Relaxed structures: Mg2Pt4Pd2B

The outermost plane of Mg on both faces of a (101) film of Mg2Pt4Pd2B was replaced by Ag, Cd or Hg. The film has 18 atoms in its cell. They relaxed, at the in-plane lattice that an earlier step gave it.

A (101) film of Mg2Pt4Pd2B, about 9 Å thick ({111} on the underlying cubic axes), relaxed in PBEsol:
18
Lattice="5.6298 0 0 -2.8149 4.9662 0 0 0 20.0375" pbc="T T F"
Pd 0 4.901 6.469
Mg 2.815 4.851 6.512
Pt 1.484 2.312 6.567
Pt 4.146 2.312 6.567
B 0 3.202 7.655
Mg 2.815 1.504 8.84
Pd 0 1.489 8.91
Pt -1.446 4.042 8.893
Pt 1.446 4.042 8.893
Pt 1.369 0.577 11.145
Pt 4.261 0.577 11.145
Pd 2.815 3.131 11.127
Mg 0 3.116 11.197
B 2.815 1.418 12.383
Pt 1.331 2.308 13.471
Pt 4.299 2.308 13.471
Mg 2.815 4.735 13.526
Pd 0 4.685 13.568

A (101) film of Mg2Pt4Pd2B, about 9 Å thick ({111} on the underlying cubic axes), relaxed in r2SCAN:
18
Lattice="5.6298 0 0 -2.8149 4.9662 0 0 0 20.0375" pbc="T T F"
Pd 0 4.887 6.397
Pt 1.479 2.308 6.535
Pt 4.151 2.308 6.535
Mg 2.815 4.848 6.506
B 0 3.212 7.625
Mg 2.815 1.503 8.809
Pd 0 1.504 8.916
Pt -1.44 4.048 8.88
Pt 1.44 4.048 8.88
Pd 2.815 3.115 11.121
Pt 1.374 0.572 11.157
Pt 4.255 0.572 11.157
Mg 0 3.116 11.229
B 2.815 1.408 12.412
Pt 1.336 2.311 13.503
Pt 4.294 2.311 13.503
Mg 2.815 4.738 13.531
Pd 0 4.699 13.641

A (101) film of Mg2Pt4Pd2B, about 9 Å thick ({111} on the underlying cubic axes), with Ag for the outermost Mg, relaxed in PBEsol:
18
Lattice="5.6298 0 0 -2.8149 4.9662 0 0 0 20.0988" pbc="T T F"
Pd 0 4.916 6.506
Ag 2.815 4.874 6.489
Pt 1.475 2.346 6.598
Pt 4.155 2.346 6.598
B 0 3.225 7.708
Pd 0 1.479 8.917
Mg 2.815 1.505 8.884
Pt -1.454 4.037 8.938
Pt 1.454 4.037 8.938
Pt 1.361 0.583 11.16
Pt 4.269 0.583 11.16
Mg 0 3.114 11.214
Pd 2.815 3.141 11.181
B 2.815 1.394 12.391
Pt 1.34 2.273 13.501
Pt 4.29 2.273 13.501
Pd 0 4.669 13.592
Ag 2.815 4.711 13.609

A (101) film of Mg2Pt4Pd2B, about 9 Å thick ({111} on the underlying cubic axes), with Ag for the outermost Mg, relaxed in r2SCAN:
18
Lattice="5.6298 0 0 -2.8149 4.9662 0 0 0 20.0988" pbc="T T F"
Pd 0 4.922 6.436
Ag 2.815 4.89 6.415
Pt 1.472 2.365 6.561
Pt 4.158 2.365 6.561
B 0 3.252 7.678
Pd 0 1.485 8.897
Mg 2.815 1.505 8.861
Pt -1.45 4.031 8.938
Pt 1.45 4.031 8.938
Pt 1.365 0.588 11.16
Pt 4.264 0.588 11.16
Mg 0 3.114 11.238
Pd 2.815 3.135 11.201
B 2.815 1.368 12.42
Pt 1.343 2.255 13.537
Pt 4.287 2.255 13.537
Pd 0 4.664 13.662
Ag 2.815 4.696 13.684

A (101) film of Mg2Pt4Pd2B, about 9 Å thick ({111} on the underlying cubic axes), with Cd for the outermost Mg, relaxed in PBEsol:
18
Lattice="5.6298 0 0 -2.8149 4.9662 0 0 0 20.0988" pbc="T T F"
Cd 2.815 4.871 6.388
Pd 0 4.915 6.515
Pt 1.479 2.338 6.591
Pt 4.151 2.338 6.591
B 0 3.211 7.701
Pd 0 1.476 8.918
Mg 2.815 1.506 8.884
Pt -1.45 4.031 8.937
Pt 1.45 4.031 8.937
Pt 1.365 0.588 11.162
Pt 4.264 0.588 11.162
Mg 0 3.113 11.215
Pd 2.815 3.143 11.181
B 2.815 1.408 12.398
Pt 1.336 2.282 13.508
Pt 4.294 2.282 13.508
Pd 0 4.671 13.584
Cd 2.815 4.714 13.711

A (101) film of Mg2Pt4Pd2B, about 9 Å thick ({111} on the underlying cubic axes), with Cd for the outermost Mg, relaxed in r2SCAN:
18
Lattice="5.6298 0 0 -2.8149 4.9662 0 0 0 20.0988" pbc="T T F"
Cd 2.815 4.876 6.322
Pd 0 4.911 6.447
Pt 1.476 2.344 6.558
Pt 4.154 2.344 6.558
B 0 3.228 7.671
Pd 0 1.482 8.907
Mg 2.815 1.505 8.861
Pt -1.445 4.029 8.931
Pt 1.445 4.029 8.931
Pt 1.37 0.591 11.167
Pt 4.26 0.591 11.167
Mg 0 3.115 11.238
Pd 2.815 3.137 11.191
B 2.815 1.391 12.427
Pt 1.339 2.275 13.541
Pt 4.291 2.275 13.541
Pd 0 4.675 13.652
Cd 2.815 4.71 13.777

A (101) film of Mg2Pt4Pd2B, about 9 Å thick ({111} on the underlying cubic axes), with Hg for the outermost Mg, relaxed in PBEsol:
18
Lattice="5.6298 0 0 -2.8149 4.9662 0 0 0 20.0988" pbc="T T F"
Hg 2.815 4.895 6.28
Pd 0 4.931 6.531
Pt 1.475 2.363 6.584
Pt 4.155 2.363 6.584
B 0 3.22 7.714
Pd 0 1.464 8.898
Mg 2.815 1.509 8.891
Pt -1.452 4.021 8.949
Pt 1.452 4.021 8.949
Pt 1.363 0.598 11.15
Pt 4.267 0.598 11.15
Mg 0 3.11 11.208
Pd 2.815 3.155 11.2
B 2.815 1.399 12.385
Pt 1.34 2.256 13.514
Pt 4.29 2.256 13.514
Pd 0 4.655 13.568
Hg 2.815 4.691 13.819

A (101) film of Mg2Pt4Pd2B, about 9 Å thick ({111} on the underlying cubic axes), with Hg for the outermost Mg, relaxed in r2SCAN:
18
Lattice="5.6298 0 0 -2.8149 4.9662 0 0 0 20.0988" pbc="T T F"
Hg 2.815 4.917 6.16
Pd 0 4.945 6.473
Pt 1.473 2.389 6.551
Pt 4.157 2.389 6.551
B 0 3.249 7.686
Pd 0 1.46 8.867
Mg 2.815 1.508 8.87
Pt -1.448 4.008 8.955
Pt 1.448 4.008 8.955
Pt 1.367 0.611 11.143
Pt 4.263 0.611 11.143
Mg 0 3.111 11.228
Pd 2.815 3.159 11.232
B 2.815 1.37 12.413
Pt 1.342 2.231 13.547
Pt 4.288 2.231 13.547
Pd 0 4.64 13.626
Hg 2.815 4.668 13.938
